Relaxed structures: GeSiO4

Films of GeSiO4 with (001) faces were cut to different thicknesses. Each has the bulk's composition, and bare surfaces. Indices refer to the conventional cell of the ordered crystal (P21/c). On the tetragonal axes of the simpler crystal in which Si and Ge aren't told apart, (001) is of the type {101}. The in-plane lattice was held at the bulk's, and all atoms relaxed.

GeSiO4 (P21/c), relaxed in PBE (GPAW):
{"group": "P2_1/c", "cell": {"a": 5.18, "b": 4.377, "c": 5.182, "beta": 114.27}, "sites": [["Ge", "2a", 0, 0, 0], ["O", "4e", 0.1639, 0.6812, 0.8607], ["O", "4e", 0.358, 0.2015, 0.1661], ["Si", "2d", 0.5, 0, 0.5]]}

The (001) surface of GeSiO4 (P21/c), 4.7 Å film, relaxed in PBE (GPAW):
12
Lattice="5.1802 0 0 0 4.3775 0 0 0 16.908" pbc="T T F"
O 2.965 0.887 6.418
O 0.242 1.164 6.454
Si 4.228 0.618 7.42
Ge 1.666 1.539 7.398
O 1.896 3.243 7.8
O 4.504 3.493 8.001
O 3.877 1.304 8.907
O 1.304 1.054 9.108
Si 4.152 2.807 9.488
Ge 1.535 3.728 9.51
O 0.236 3.075 10.49
O 2.958 3.353 10.454

The (001) surface of GeSiO4 (P21/c), 7.0 Å film, relaxed in PBE (GPAW):
18
Lattice="5.1802 0 0 0 4.3775 0 0 0 19.257" pbc="T T F"
O 2.072 1.502 6.315
O 4.53 0.732 6.364
Si 3.151 0.622 7.248
Ge 0.584 1.71 7.231
O 2.304 3.719 7.844
O 4.905 3.014 8.072
O 3.366 1.246 8.841
O 0.716 1.035 8.962
Ge 2.134 0 9.628
Si 4.724 2.189 9.628
O 3.551 3.342 10.295
O 0.902 3.131 10.416
O 4.542 1.364 11.185
O 1.963 0.659 11.413
Ge 3.684 2.668 12.026
Si 1.117 3.756 12.009
O 2.195 2.875 12.942
O 4.918 3.646 12.893

The (001) surface of GeSiO4 (P21/c), 9.4 Å film, relaxed in PBE (GPAW):
24
Lattice="5.1802 0 0 0 4.3775 0 0 0 21.606" pbc="T T F"
O 2.176 1.477 6.34
O 4.636 0.71 6.379
Si 3.242 0.536 7.246
Ge 0.668 1.762 7.228
O 2.243 3.681 7.795
O 4.822 2.991 8.05
O 3.537 1.007 8.862
O 0.907 1.222 8.977
Si 4.743 2.198 9.637
Ge 2.137 4.268 9.593
O 3.333 3.017 10.322
O 0.681 3.396 10.434
O 4.653 1.207 11.172
O 2.002 0.828 11.284
Si 0.591 0.01 11.969
Ge 3.197 2.079 12.013
O 4.427 3.411 12.629
O 1.797 3.195 12.744
O 0.512 0.803 13.556
O 3.091 1.493 13.811
Si 2.093 2.725 14.36
Ge 4.666 3.951 14.378
O 0.699 2.898 15.227
O 3.158 3.666 15.266
